Hf4Zr2AlAs2 (Amm2)

Hf4Zr2AlAs2 was built from Zr6AlAs2 (P-62m) by replacing 66.7% of the Zr by Hf in an ordered pattern.

r2SCAN: meta-GGA DFT (our DFT code), gave the structure
HSE06: hybrid DFT (our DFT code), relaxed for itself
PBEsol: plane-wave DFT (our DFT code), relaxed for itself
PET-OMat-S: machine-learned potential, relaxed for itself

Computing times, on virtual CPUs of a shared AMD EPYC server
Method | k-points | One run
r2SCAN (our DFT code) | 5×5×9 | 2.3 min on 1 CPU
PBEsol (our DFT code) | 5×5×9 | 90 s on 1 CPU
LAK (VASP) | 5×5×9 | not given
MS-B86bl (VASP) | 5×5×9 | not given
HSE06 (our DFT code) | 5×5×9 | 80 s on 8 CPUs
HISS (our DFT code) | 5×5×9 | 2.1 min on 8 CPUs
PET-OMat-S | n/a | under 1 s on 1 CPU
One run is the wall time to compute the 9-atom cell from scratch, at fixed geometry with those k-points, plus any analysis of its bands, orbitals and charges, which differs between methods.

HSE06 tends to make a metal's bands too wide and its moments too large, so a GGA is often nearer to measurement. The density of states is a broadened average over interpolated bands, and can be 20% or more from the value at the Fermi level itself.

The crystal is orthorhombic (Amm2). Its primitive cell in fractional coordinates:
a, b, c = 7.306, 7.306, 3.849 Å; α, β, γ = 90°, 90°, 119.9°
Al 0.0005 0.0005 0
As 0.665 0.3354 0.5
As 0.3354 0.665 0.5
Hf 0.9996 0.592 0
Hf 0.592 0.9996 0
Hf 0.4089 0.4089 0
Hf 0.7472 0.7472 0.5
Zr 0.9977 0.2536 0.5
Zr 0.2536 0.9977 0.5

Property | r2SCAN | HSE06 | PBEsol | PET-OMat-S
Formation energy (eV/atom) | −0.714 | −0.743 | −0.665 | −0.595
Volume per atom (Å³) | 19.79 | 19.78 | 19.30 | 19.95
Bulk modulus (GPa) | 131 | n/a | 133 | 123
Density of states within 0.4 eV of E_F (states/eV per atom) | 0.35 | 0.26 | 0.44 | n/a
Shear modulus (GPa) | 70 | n/a | 69 | 54
Debye temperature from elasticity (K) | 325 | n/a | 321 | 286

It has no band gap in r2SCAN, and the states at the Fermi level are mainly Hf d and Zr d. It has none in HSE06 or HISS either.

At 0 K, PBEsol finds no imaginary vibration at the zone centre. Its r2SCAN energy of mixing from Zr6AlAs2 and Hf6AlAs2 in the P-62m structure is +34 meV/atom.